Relaxed structures: CuSe

The crystal structure of CuSe was changed from P63/mmc to NiAs type or wurtzite. The composition was held, and the atoms and the lattice relaxed within each structure's symmetry.

CuSe (P63/mmc), started as P63/mmc, unstable to distortion according to a learned potential, relaxed in PBE (GPAW):
{"group": "P6_3/mmc", "cell": {"a": 4.039, "c": 17.569}, "sites": [["Cu", "2d", "1/3", "2/3", 0.75], ["Cu", "4f", "1/3", "2/3", 0.1076], ["Se", "2c", "1/3", "2/3", 0.25], ["Se", "4e", 0, 0, 0.0692]]}

CuSe (P63/mmc), started as NiAs type, relaxed in PBE (GPAW):
{"group": "P6_3/mmc", "cell": {"a": 3.873, "c": 5.327}, "sites": [["Cu", "2a", 0, 0, 0], ["Se", "2c", "1/3", "2/3", 0.25]]}

CuSe (P63mc), relaxed in PBE (GPAW):
{"group": "P6_3mc", "cell": {"a": 3.812, "c": 6.646}, "sites": [["Cu", "2b", "1/3", "2/3", 0.0087], ["Se", "2b", "1/3", "2/3", 0.3673]]}
